Relaxed structures: WMo3S6Se2

In WMo3S6Se2, one Mo atom in 6 (site 3 of 3) was replaced by Ta or Bi. All runs used one cell of 24 atoms, in which the atoms and the lattice relaxed.

WMo3S6Se2 (Cm), relaxed in r2SCAN+D3(BJ) (VASP):
{"group": "Cm", "cell": {"a": 25.649, "b": 3.201, "c": 5.541, "beta": 101.99}, "sites": [["Mo", "2a", 0.1222, 0.5, 0.2818], ["Mo", "2a", 0.1223, 0, 0.787], ["Mo", "2a", 0.3777, 0.5, 0.2169], ["S", "2a", 0.0604, 0.5, 0.8912], ["S", "2a", 0.0615, 0, 0.393], ["S", "2a", 0.1836, 0.5, 0.0105], ["S", "2a", 0.3163, 0.5, 0.4899], ["S", "2a", 0.4386, 0, 0.1064], ["S", "2a", 0.4397, 0.5, 0.6093], ["Se", "2a", 0.1902, 0, 0.516], ["Se", "2a", 0.3095, 0, 0.9837], ["W", "2a", 0.3778, 0, 0.7141]]}

WMo3S6Se2 (Cm), relaxed in PBE+D3(BJ) (VASP):
{"group": "Cm", "cell": {"a": 25.125, "b": 3.181, "c": 5.505, "beta": 102.18}, "sites": [["Mo", "2a", 0.1222, 0.5, 0.2819], ["Mo", "2a", 0.1224, 0, 0.7869], ["Mo", "2a", 0.3778, 0.5, 0.2169], ["S", "2a", 0.0588, 0.5, 0.8894], ["S", "2a", 0.0598, 0, 0.3913], ["S", "2a", 0.1856, 0.5, 0.0125], ["S", "2a", 0.3144, 0.5, 0.4873], ["S", "2a", 0.4406, 0, 0.1088], ["S", "2a", 0.4416, 0.5, 0.6108], ["Se", "2a", 0.1925, 0, 0.518], ["Se", "2a", 0.3074, 0, 0.9822], ["W", "2a", 0.3778, 0, 0.7141]]}

Ta substituting for Mo (site 3 of 3) in WMo3S6Se2 (Cm), 1 in 6, relaxed in r2SCAN+D3(BJ) (VASP):
24
Lattice="1.1566 -3.2283 -5.4674 1.1566 3.2283 -5.4674 11.5702 -1.6139 5.1779" pbc="T T T"
Ta 4.873 0 -8.484
S 2.975 0 -6.962
S 6 0 -6.328
W 4.304 -1.613 -5.766
W 4.304 1.613 -5.766
Se 8.883 -1.614 -4.912
S 2.435 -1.594 -4.264
S 2.435 1.595 -4.264
S 12.019 -1.614 -4.243
Se 5.597 -1.597 -3.588
Se 5.597 1.597 -3.588
Mo 3.724 0 -3.01
Mo 10.153 -1.614 -2.72
S 8.466 -3.229 -2.139
S 8.467 0.001 -2.138
S 11.472 -3.227 -1.507
S 1.84 0 -1.51
S 11.473 -0.001 -1.507
S 4.828 0 -0.882
Mo 9.583 -3.228 -0.016
Mo 9.583 0 -0.016
Se 7.727 -1.614 0.556
S 10.864 -1.614 1.224
Mo 8.998 -1.614 2.747

Ta substituting for Mo (site 3 of 3) in WMo3S6Se2 (Cm), 1 in 6, relaxed in PBE+D3(BJ) (VASP):
24
Lattice="1.1494 -3.2078 -5.4312 1.1494 3.2079 -5.4312 11.3254 -1.6039 5.1071" pbc="T T T"
Ta 4.803 -0.001 -8.437
S 2.894 0 -6.929
S 5.948 0 -6.289
W 4.237 -1.602 -5.734
W 4.237 1.602 -5.734
Se 8.668 -1.604 -4.915
S 2.355 -1.582 -4.248
S 11.831 -1.603 -4.239
S 2.354 1.582 -4.248
Se 5.552 -1.585 -3.563
Se 5.552 1.585 -3.563
Mo 3.66 0 -3
Mo 9.957 -1.603 -2.732
S 8.261 -3.208 -2.157
S 8.261 0.001 -2.157
S 11.286 -3.206 -1.522
S 1.769 0 -1.515
S 11.287 -0.001 -1.522
S 4.783 0 -0.882
Mo 9.392 -3.207 -0.044
Mo 9.393 0 -0.044
Se 7.519 -1.604 0.517
S 10.684 -1.604 1.191
Mo 8.81 -1.604 2.7

Bi substituting for Mo (site 3 of 3) in WMo3S6Se2 (Cm), 1 in 6, relaxed in r2SCAN+D3(BJ) (VASP):
24
Lattice="1.1826 -3.302 -5.6034 1.1826 3.302 -5.6034 11.566 -1.6509 5.2504" pbc="T T T"
Bi 4.884 0 -8.764
S 2.939 0 -7.026
S 6.059 0 -6.396
W 4.352 -1.574 -5.904
W 4.352 1.573 -5.904
Se 8.944 -1.651 -5.062
S 2.422 -1.475 -4.476
S 2.422 1.474 -4.475
S 12.033 -1.65 -4.402
Se 5.692 -1.503 -3.754
Se 5.692 1.502 -3.754
Mo 3.752 -0.001 -3.083
Mo 10.176 -1.65 -2.827
S 8.504 -3.301 -2.221
S 8.507 0 -2.217
S 11.473 -3.302 -1.602
S 11.475 0.001 -1.601
S 1.901 0 -1.505
S 4.803 0 -0.899
Mo 9.596 -3.301 -0.063
Mo 9.599 0 -0.062
Se 7.76 -1.65 0.541
S 10.848 -1.652 1.203
Mo 8.991 -1.651 2.776

Bi substituting for Mo (site 3 of 3) in WMo3S6Se2 (Cm), 1 in 6, relaxed in PBE+D3(BJ) (VASP):
24
Lattice="1.1805 -3.242 -5.5845 1.18 3.239 -5.5829 11.3961 -1.6197 5.2004" pbc="T T T"
Bi 4.801 -0.005 -8.775
S 2.868 0.002 -7.006
S 6.017 -0.001 -6.401
W 4.301 -1.571 -5.9
W 4.302 1.569 -5.899
Se 8.796 -1.623 -5.063
S 2.325 -1.42 -4.496
S 2.326 1.413 -4.494
S 11.923 -1.619 -4.391
Se 5.718 -1.418 -3.739
Se 5.718 1.412 -3.737
Mo 3.694 -0.004 -3.073
Mo 10.051 -1.62 -2.834
S 8.363 -3.24 -2.229
S 8.37 -0.002 -2.217
S 11.36 -3.243 -1.604
S 11.362 0.001 -1.601
S 1.833 0 -1.539
S 4.784 0 -0.914
Mo 9.473 -3.24 -0.079
Mo 9.478 0 -0.073
Se 7.614 -1.619 0.519
S 10.737 -1.623 1.194
Mo 8.867 -1.62 2.75
